Relaxed structures: GeSb4Te7

In GeSb4Te7, one Ge atom in 4 was replaced by Mn or Pt. All runs used one cell of 48 atoms, in which the atoms and the lattice relaxed.

GeSb4Te7 (P-3m1), relaxed in vdW-DF3-opt1 (Quantum ESPRESSO):
{"group": "P-3m1", "cell": {"a": 4.274, "c": 23.457}, "sites": [["Ge", "1a", 0, 0, 0], ["Sb", "2d", "1/3", "2/3", 0.5841], ["Sb", "2d", "1/3", "2/3", 0.8443], ["Te", "1b", 0, 0, 0.5], ["Te", "2c", 0, 0, 0.2285], ["Te", "2d", "1/3", "2/3", 0.0707], ["Te", "2d", "1/3", "2/3", 0.3428]]}

Mn substituting for Ge in GeSb4Te7 (P-3m1), 1 in 4, spin-polarized, relaxed in r2SCAN+rVV10 (VASP):
{"group": "P-3m1", "cell": {"a": 8.543, "c": 24.121}, "sites": [["Ge", "3e", 0, 0.5, 0], ["Mn", "1a", 0, 0, 0], ["Sb", "2d", "1/3", "2/3", 0.5822], ["Sb", "2d", "1/3", "2/3", 0.8479], ["Sb", "6i", 0.1662, 0.3323, 0.1514], ["Sb", "6i", 0.1666, 0.3333, 0.4178], ["Te", "1b", 0, 0, 0.5], ["Te", "2c", 0, 0, 0.2225], ["Te", "2d", "1/3", "2/3", 0.0692], ["Te", "2d", "1/3", "2/3", 0.347], ["Te", "3f", 0, 0.5, 0.5], ["Te", "6i", 0.0004, 0.5002, 0.7782], ["Te", "6i", 0.1636, 0.3273, 0.9326], ["Te", "6i", 0.1669, 0.3338, 0.6532]]}

Mn substituting for Ge in GeSb4Te7 (P-3m1), 1 in 4, spin-polarized, relaxed in rev-vdW-DF2 (VASP):
{"group": "P-3m1", "cell": {"a": 8.593, "c": 23.626}, "sites": [["Ge", "3e", 0, 0.5, 0], ["Mn", "1a", 0, 0, 0], ["Sb", "2d", "1/3", "2/3", 0.5841], ["Sb", "2d", "1/3", "2/3", 0.8463], ["Sb", "6i", 0.1661, 0.3322, 0.1548], ["Sb", "6i", 0.1667, 0.3334, 0.4159], ["Te", "1b", 0, 0, 0.5], ["Te", "2c", 0, 0, 0.2285], ["Te", "2d", "1/3", "2/3", 0.071], ["Te", "2d", "1/3", "2/3", 0.3426], ["Te", "3f", 0, 0.5, 0.5], ["Te", "6i", 0.0017, 0.5009, 0.773], ["Te", "6i", 0.1614, 0.3229, 0.9318], ["Te", "6i", 0.1669, 0.3338, 0.6575]]}

Pt substituting for Ge in GeSb4Te7 (P-3m1), 1 in 4, relaxed in r2SCAN+rVV10 (VASP):
{"group": "P-3m1", "cell": {"a": 8.515, "c": 23.952}, "sites": [["Ge", "3e", 0, 0.5, 0], ["Pt", "1a", 0, 0, 0], ["Sb", "2d", "1/3", "2/3", 0.5829], ["Sb", "2d", "1/3", "2/3", 0.857], ["Sb", "6i", 0.1669, 0.3337, 0.4169], ["Sb", "6i", 0.1669, 0.3337, 0.152], ["Te", "1b", 0, 0, 0.5], ["Te", "2c", 0, 0, 0.2234], ["Te", "2d", "1/3", "2/3", 0.0696], ["Te", "2d", "1/3", "2/3", 0.3447], ["Te", "3f", 0, 0.5, 0.5], ["Te", "6i", 0.0074, 0.5037, 0.7794], ["Te", "6i", 0.1588, 0.3177, 0.9346], ["Te", "6i", 0.167, 0.334, 0.6546]]}

Pt substituting for Ge in GeSb4Te7 (P-3m1), 1 in 4, relaxed in rev-vdW-DF2 (VASP):
{"group": "P-3m1", "cell": {"a": 8.563, "c": 23.506}, "sites": [["Ge", "3e", 0, 0.5, 0], ["Pt", "1a", 0, 0, 0], ["Sb", "2d", "1/3", "2/3", 0.5849], ["Sb", "2d", "1/3", "2/3", 0.854], ["Sb", "6i", 0.1668, 0.3336, 0.1558], ["Sb", "6i", 0.1669, 0.3339, 0.415], ["Te", "1b", 0, 0, 0.5], ["Te", "2c", 0, 0, 0.2298], ["Te", "2d", "1/3", "2/3", 0.0716], ["Te", "2d", "1/3", "2/3", 0.3402], ["Te", "3f", 0, 0.5, 0.5], ["Te", "6i", 0.0077, 0.5039, 0.7732], ["Te", "6i", 0.158, 0.316, 0.933], ["Te", "6i", 0.1671, 0.3342, 0.659]]}

Pt substituting for Ge in GeSb4Te7 (P-3m1), 1 in 4, relaxed in vdW-DF3-opt1 (Quantum ESPRESSO):
{"group": "P-3m1", "cell": {"a": 8.501, "c": 23.285}, "sites": [["Ge", "3e", 0, 0.5, 0], ["Pt", "1a", 0, 0, 0], ["Sb", "2d", "1/3", "2/3", 0.5853], ["Sb", "2d", "1/3", "2/3", 0.8539], ["Sb", "6i", 0.1669, 0.3337, 0.1562], ["Sb", "6i", 0.167, 0.3339, 0.4146], ["Te", "1b", 0, 0, 0.5], ["Te", "2c", 0, 0, 0.2304], ["Te", "2d", "1/3", "2/3", 0.0714], ["Te", "2d", "1/3", "2/3", 0.3397], ["Te", "3f", 0, 0.5, 0.5], ["Te", "6i", 0.0072, 0.5036, 0.7727], ["Te", "6i", 0.1585, 0.317, 0.9332], ["Te", "6i", 0.1672, 0.3343, 0.6596]]}
